Relaxed structures: InSb4Te7

In InSb4Te7, every Te atom was replaced by S or Se. Each began in the structure of InSb4Te7, and the atoms and the lattice relaxed within its symmetry.

InSb4Te7 (P-3m1), relaxed in r2SCAN+rVV10 (VASP):
{"group": "P-3m1", "cell": {"a": 4.295, "c": 24.242}, "sites": [["In", "1a", 0, 0, 0], ["Sb", "2d", "1/3", "2/3", 0.1574], ["Sb", "2d", "1/3", "2/3", 0.4184], ["Te", "1b", 0, 0, 0.5], ["Te", "2c", 0, 0, 0.2277], ["Te", "2d", "1/3", "2/3", 0.6518], ["Te", "2d", "1/3", "2/3", 0.9247]]}

InSb4Te7 (P-3m1), relaxed in optPBE-vdW (VASP):
{"group": "P-3m1", "cell": {"a": 4.38, "c": 24.446}, "sites": [["In", "1a", 0, 0, 0], ["Sb", "2d", "1/3", "2/3", 0.1593], ["Sb", "2d", "1/3", "2/3", 0.4179], ["Te", "1b", 0, 0, 0.5], ["Te", "2c", 0, 0, 0.2296], ["Te", "2d", "1/3", "2/3", 0.6523], ["Te", "2d", "1/3", "2/3", 0.9227]]}

InSb4S7 (P-3m1), relaxed in rev-vdW-DF2 (VASP):
{"group": "P-3m1", "cell": {"a": 3.936, "c": 21.456}, "sites": [["In", "1a", 0, 0, 0], ["S", "1b", 0, 0, 0.5], ["S", "2c", 0, 0, 0.2264], ["S", "2d", "1/3", "2/3", 0.6507], ["S", "2d", "1/3", "2/3", 0.9244], ["Sb", "2d", "1/3", "2/3", 0.1605], ["Sb", "2d", "1/3", "2/3", 0.4162]]}

InSb4S7 (P-3m1), relaxed in optPBE-vdW (VASP):
{"group": "P-3m1", "cell": {"a": 3.981, "c": 22.033}, "sites": [["In", "1a", 0, 0, 0], ["S", "1b", 0, 0, 0.5], ["S", "2c", 0, 0, 0.2223], ["S", "2d", "1/3", "2/3", 0.6476], ["S", "2d", "1/3", "2/3", 0.9256], ["Sb", "2d", "1/3", "2/3", 0.1584], ["Sb", "2d", "1/3", "2/3", 0.4173]]}

InSb4Se7 (P-3m1), relaxed in rev-vdW-DF2 (VASP):
{"group": "P-3m1", "cell": {"a": 4.08, "c": 22.257}, "sites": [["In", "1a", 0, 0, 0], ["Sb", "2d", "1/3", "2/3", 0.1619], ["Sb", "2d", "1/3", "2/3", 0.4159], ["Se", "1b", 0, 0, 0.5], ["Se", "2c", 0, 0, 0.2317], ["Se", "2d", "1/3", "2/3", 0.6543], ["Se", "2d", "1/3", "2/3", 0.9227]]}

InSb4Se7 (P-3m1), relaxed in optPBE-vdW (VASP):
{"group": "P-3m1", "cell": {"a": 4.128, "c": 22.938}, "sites": [["In", "1a", 0, 0, 0], ["Sb", "2d", "1/3", "2/3", 0.1593], ["Sb", "2d", "1/3", "2/3", 0.4174], ["Se", "1b", 0, 0, 0.5], ["Se", "2c", 0, 0, 0.2266], ["Se", "2d", "1/3", "2/3", 0.6505], ["Se", "2d", "1/3", "2/3", 0.9242]]}

InSb4Se7 (P-3m1), held on the lattice of InSb4Te7, relaxed in r2SCAN+rVV10 (VASP):
{"group": "P-3m1", "cell": {"a": 4.296, "c": 24.237}, "sites": [["In", "1a", 0, 0, 0], ["Sb", "2d", "1/3", "2/3", 0.14], ["Sb", "2d", "1/3", "2/3", 0.426], ["Se", "1b", 0, 0, 0.5], ["Se", "2c", 0, 0, 0.1953], ["Se", "2d", "1/3", "2/3", 0.6329], ["Se", "2d", "1/3", "2/3", 0.9372]]}

InSb4Se7 (P-3m1), held on the lattice of InSb4Te7, relaxed in rev-vdW-DF2 (VASP):
{"group": "P-3m1", "cell": {"a": 4.328, "c": 23.801}, "sites": [["In", "1a", 0, 0, 0], ["Sb", "2d", "1/3", "2/3", 0.1442], ["Sb", "2d", "1/3", "2/3", 0.4243], ["Se", "1b", 0, 0, 0.5], ["Se", "2c", 0, 0, 0.2021], ["Se", "2d", "1/3", "2/3", 0.6366], ["Se", "2d", "1/3", "2/3", 0.9337]]}

InSb4Se7 (P-3m1), held on the lattice of InSb4Te7, relaxed in optPBE-vdW (VASP):
{"group": "P-3m1", "cell": {"a": 4.38, "c": 24.443}, "sites": [["In", "1a", 0, 0, 0], ["Sb", "2d", "1/3", "2/3", 0.143], ["Sb", "2d", "1/3", "2/3", 0.4251], ["Se", "1b", 0, 0, 0.5], ["Se", "2c", 0, 0, 0.1995], ["Se", "2d", "1/3", "2/3", 0.6341], ["Se", "2d", "1/3", "2/3", 0.934]]}
